Relaxed structures: W2S3Se

One point defect at a time was put into W2S3Se: Se vacancy; Se-on-W antisite (next to 4 S and 2 Se); H interstitial. The perfect cell has 24 atoms. Its lattice was held, and the atoms relaxed.

A neutral Se vacancy in W2S3Se (Imm2), 24-atom cell, relaxed in r2SCAN+D3(BJ):
23
Lattice="-3.1983 0 -5.5378 -3.1983 0 5.5378 1.5991 12.6185 -2.7689" pbc="T T T"
S -1.568 11.109 -6.441
S -1.599 4.733 -4.62
S -1.598 7.837 -4.62
S -3.207 1.575 -3.693
W -3.197 6.287 -3.696
Se -3.199 10.896 -3.68
Se 0 10.977 -3.719
S -3.202 4.735 -1.851
S 0.004 4.735 -1.851
W -3.269 0.021 -1.839
S -3.197 7.837 -1.847
S -0.001 7.839 -1.848
Se -1.6 1.707 -0.914
W -4.797 6.287 -0.927
W -1.599 6.283 -0.927
S -1.631 11.109 -0.903
W -4.798 0.021 0.889
S -1.599 4.735 0.922
S -1.599 7.835 0.916
W -1.6 0.028 0.954
S -3.191 1.575 1.845
W -3.198 6.286 1.842
W -3.128 0.021 3.699

A neutral Se vacancy in W2S3Se (Imm2), 24-atom cell, relaxed in rVV10:
23
Lattice="-3.2473 0 -5.6193 -3.2473 0 5.6193 1.6237 12.7076 -2.8096" pbc="T T T"
S -1.593 11.18 -6.537
S -1.623 4.752 -4.688
S -1.622 7.903 -4.688
Se -0.001 11.039 -3.773
S -3.255 1.603 -3.748
W -3.246 6.33 -3.75
Se -3.248 10.947 -3.733
W -3.325 0.026 -1.864
S -3.251 4.754 -1.878
S 0.005 4.754 -1.878
S -3.245 7.904 -1.873
S 0 7.905 -1.874
Se -1.624 1.745 -0.928
W -4.87 6.33 -0.94
W -1.623 6.326 -0.941
S -1.656 11.18 -0.918
W -4.872 0.025 0.897
S -1.623 4.754 0.937
S -1.624 7.902 0.93
W -1.624 0.033 0.969
S -3.241 1.603 1.871
W -3.247 6.329 1.87
W -3.171 0.026 3.755

A neutral Se-on-W antisite (next to 4 S and 2 Se) in W2S3Se (Imm2), 24-atom cell, relaxed in r2SCAN+D3(BJ):
24
Lattice="-3.1983 0 -5.5378 -3.1983 0 5.5378 1.5991 12.6185 -2.7689" pbc="T T T"
S -1.705 11.011 -6.479
S -1.599 4.759 -4.637
S -1.6 7.861 -4.643
S -3.305 1.608 -3.71
W -3.198 6.312 -3.717
Se -3.198 10.938 -3.708
Se 0 10.944 -3.737
W -3.272 0 -1.899
S -3.199 4.757 -1.874
S 0.001 4.758 -1.874
S -3.198 7.859 -1.868
S 0 7.861 -1.867
Se -1.599 1.674 -0.968
Se -4.798 1.68 -0.939
W -4.797 6.307 -0.948
W -1.599 6.306 -0.948
S -1.493 11.011 -0.941
W -1.599 0 0.899
S -1.599 4.758 0.902
S -1.598 7.86 0.895
Se -4.798 0 1.548
S -3.092 1.608 1.828
W -3.198 6.312 1.821
W -3.125 0 3.639

A neutral Se-on-W antisite (next to 4 S and 2 Se) in W2S3Se (Imm2), 24-atom cell, relaxed in rVV10:
24
Lattice="-3.2473 0 -5.6193 -3.2473 0 5.6193 1.6237 12.7076 -2.8096" pbc="T T T"
S -1.741 11.066 -6.576
S -1.623 4.78 -4.703
S -1.625 7.929 -4.708
S -3.365 1.642 -3.766
W -3.247 6.356 -3.769
Se -3.248 10.99 -3.762
Se -0.001 11 -3.8
W -3.328 0 -1.93
S -3.248 4.778 -1.899
S 0.001 4.78 -1.899
S -3.247 7.928 -1.893
S 0 7.929 -1.893
Se -4.871 1.718 -0.952
Se -1.624 1.708 -0.99
W -4.87 6.352 -0.96
W -1.624 6.351 -0.96
S -1.506 11.065 -0.956
W -1.624 0 0.907
S -1.624 4.778 0.917
S -1.622 7.928 0.91
Se -4.871 0 1.572
W -3.247 6.356 1.849
S -3.129 1.643 1.854
W -3.168 0 3.69

A neutral H interstitial in W2S3Se (Imm2), 24-atom cell, relaxed in r2SCAN+D3(BJ):
25
Lattice="-3.1983 0 -5.5378 -3.1983 0 5.5378 1.5991 12.6185 -2.7689" pbc="T T T"
S -1.557 10.957 -6.524
W -1.586 12.592 -4.79
S -1.57 4.732 -4.643
S -1.571 7.833 -4.648
S -3.156 1.608 -3.755
W -3.171 6.283 -3.723
Se -3.183 10.881 -3.725
Se 0.031 10.894 -3.724
H -1.573 12.592 -2.913
S -3.17 4.732 -1.879
S 0.029 4.731 -1.88
S -3.169 7.833 -1.874
S 0.028 7.835 -1.874
W -3.201 12.592 -1.815
W 0.083 12.592 -1.793
Se -4.783 1.684 -0.956
Se -1.568 1.671 -0.955
W -4.77 6.282 -0.954
W -1.57 6.279 -0.953
S -1.569 11.023 -0.938
S -1.572 4.73 0.895
S -1.57 7.834 0.889
W -1.568 12.592 0.866
S -3.168 1.542 1.831
W -3.169 6.286 1.816

A neutral H interstitial in W2S3Se (Imm2), 24-atom cell, relaxed in rVV10:
25
Lattice="-3.2473 0 -5.6193 -3.2473 0 5.6193 1.6237 12.7076 -2.8096" pbc="T T T"
S -1.59 11.018 -6.62
W -1.599 12.681 -4.86
S -1.593 4.752 -4.713
S -1.595 7.901 -4.718
S -3.214 1.635 -3.811
W -3.219 6.327 -3.779
Se -3.229 10.937 -3.78
Se 0.037 10.941 -3.78
H -1.596 12.681 -2.949
S -3.219 4.753 -1.908
S 0.03 4.751 -1.908
S -3.217 7.901 -1.903
S 0.028 7.903 -1.902
W -3.258 12.681 -1.833
W 0.076 12.681 -1.826
Se -4.852 1.717 -0.97
Se -1.587 1.713 -0.97
W -4.842 6.327 -0.969
W -1.594 6.323 -0.969
S -1.594 11.086 -0.949
S -1.595 4.751 0.908
S -1.594 7.902 0.901
W -1.593 12.681 0.88
W -3.217 6.33 1.841
S -3.217 1.568 1.861
